Relaxed structures: PbZr3C2Ge2

In PbZr3C2Ge2, every Pb atom was replaced by Nb, Hf or Ta. Each began in the structure of PbZr3C2Ge2, and the atoms and the lattice relaxed within its symmetry.

NbZr3C2Ge2 (Cmm2), unstable to distortion according to a learned potential, relaxed in PBE (VASP):
{"group": "Cmm2", "cell": {"a": 7.083, "b": 7.132, "c": 6.451}, "sites": [["C", "4d", 0.2374, 0.5, 0.7427], ["Ge", "4e", 0, 0.1819, 0.2583], ["Nb", "2a", 0, 0, 0.6117], ["Zr", "2b", 0, 0.5, 0.5382], ["Zr", "4c", 0.25, 0.25, 0.924]]}

HfZr3C2Ge2 (Cmm2), unstable to distortion according to a learned potential, relaxed in PBE (VASP):
{"group": "Cmm2", "cell": {"a": 7.035, "b": 7.292, "c": 6.587}, "sites": [["C", "4e", 0, 0.2668, 0.2544], ["Ge", "4d", 0.1852, 0, 0.753], ["Hf", "2a", 0, 0, 0.3921], ["Zr", "2b", 0, 0.5, 0.4467], ["Zr", "4c", 0.25, 0.25, 0.0732]]}

TaZr3C2Ge2 (Cmm2), unstable to distortion according to a learned potential, relaxed in PBE (VASP):
{"group": "Cmm2", "cell": {"a": 7.116, "b": 7.147, "c": 6.422}, "sites": [["C", "4d", 0.2374, 0.5, 0.7425], ["Ge", "4e", 0, 0.1819, 0.2582], ["Ta", "2a", 0, 0, 0.6131], ["Zr", "2b", 0, 0.5, 0.5392], ["Zr", "4c", 0.25, 0.25, 0.9231]]}
